Computed properties of V3MoW (Cmcm)

V3MoW was modelled from Ta3W2 (I4/mmm) by replacing Ta by V, then replacing 50% of the W by Mo in an ordered pattern.

We optimised the atoms and lattice with plane-wave r2SCAN in our DFT code, keeping the symmetry. For comparison we relaxed it with the hybrid HSE06 (our DFT code), PBEsol (our DFT code) and the machine-learned potential PET-OMAD-S.

Computing times, on virtual CPUs of a shared AMD EPYC server
Method | k-points | One run
r2SCAN (our DFT code) | 7×7×7 | 85 s on 1 CPU
r2SCAN (VASP) | 7×7×7 | not given
PBEsol (our DFT code) | 7×7×7 | 52 s on 1 CPU
r2SCAN+SOC (our DFT code) | 7×7×7 | 2.4 min on 2 CPUs
HSE06 (our DFT code) | 7×7×7 | 2.2 min on 8 CPUs
HSEsol (our DFT code) | 7×7×7 | 74 s on 8 CPUs
PET-OMAD-S | n/a | under 1 s on 1 CPU
One run is the wall time to compute the 10-atom cell from scratch, at fixed geometry with those k-points, plus any analysis of its bands, orbitals and charges, which differs between methods.

HSE06 tends to make a metal's bands too wide and its moments too large, so a GGA is often nearer to measurement. The density of states is a broadened average over interpolated bands, and can be 20% or more from the value at the Fermi level itself.

The crystal is orthorhombic (Cmcm). Its primitive cell in extended XYZ format, in Å:
10
Lattice="3.0652 3.0652 0 3.0507 -3.0507 0 1.5326 1.5326 -7.5655" pbc="T T T"
V 1.533 1.533 -7.563
V 3.058 0.007 -0.002
V 1.533 1.533 -4.529
V 4.591 1.54 -4.542
V 3.058 0.007 -3.037
V 3.065 3.065 -3.024
W 1.533 1.533 -1.543
W 3.058 0.007 -6.022
Mo 4.591 1.54 -1.532
Mo 3.065 3.065 -6.034

Property | r2SCAN | HSE06 | PBEsol | PET-OMAD-S
Formation energy (eV/atom) | −0.086 | −0.090 | −0.087 | −0.089
Volume per atom (Å³) | 14.15 | 13.96 | 13.87 | 13.90
Bulk modulus (GPa) | n/a | n/a | 238 | 210
Density of states within 0.4 eV of E_F (states/eV per atom) | 1.03 | 0.83 | 1.04 | n/a

It has no band gap in r2SCAN, and the states at the Fermi level are mainly V d. It has none in HSE06 or HSEsol either.

At 0 K, r2SCAN finds no imaginary vibration at the zone centre, though HSE06 finds it unstable against strain.